Cs2Ge2ICl2Br3 (P1)

This crystal was modelled from Cs2Ge2Cl3Br3 (Cm; itself made from CsGeBr3 by substitution) by replacing 33.3% of the Cl by I in an ordered pattern.

Structure relaxed by LDA in the program GPAW. Relaxed separately: the machine-learned potential PET-OMat-S+D3(BJ).

Computing times, on virtual CPUs of a shared server
Method | k-points | One run
LDA (GPAW) | 5×5×3 | 8.1 min on 2 CPUs
revTPSS (VASP) | 5×5×3 | not given
PET-OMat-S+D3(BJ) | n/a | under 1 s on 1 CPU
One run is the wall time to compute the 10-atom cell from scratch, at fixed geometry with those k-points, plus any analysis of its bands, orbitals and charges, which differs between methods.

Spin-orbit coupling is left out of the properties listed below, though the crystal holds I. The formation energy's elemental references include the Br2 molecule and the I2 molecule.

The crystal is triclinic (P1). Its primitive cell in extended XYZ format, in Å:
10
Lattice="-0.0215 -3.7504 -3.756 -0.0239 3.9426 -3.9439 10.6176 -0.0066 -0.0057" pbc="T T T"
I 2.609 -1.916 -1.939
Cl 5.219 0.125 -3.866
Cl 2.777 1.887 -2.067
Ge 7.939 0.052 -3.818
Ge 2.802 0.203 -3.754
Br 7.867 -1.837 -1.962
Br 10.512 0.083 -3.893
Br 7.848 1.987 -2.02
Cs 10.465 -0.015 -0.053
Cs 5.339 -0.025 -0.038

At 0 K, PET-OMat-S+D3(BJ) finds it unstable, with imaginary vibration in a supercell of 40 atoms (down to 26i cm⁻¹). Its LDA energy of mixing from Cs2Ge2Cl3Br3 and Cs2Ge2I3Br3 in the Cm structure is +8 meV/atom.

Method | Band gap (eV) | Formation energy (eV/atom) | Volume per atom (Å³) | Bulk modulus (GPa)
LDA | 0.14 | −1.410 | 31.43 | n/a
PET-OMat-S+D3(BJ) | n/a | −1.417 | 35.78 | 13

The LDA gap is so narrow that the bands may be crossed or inverted.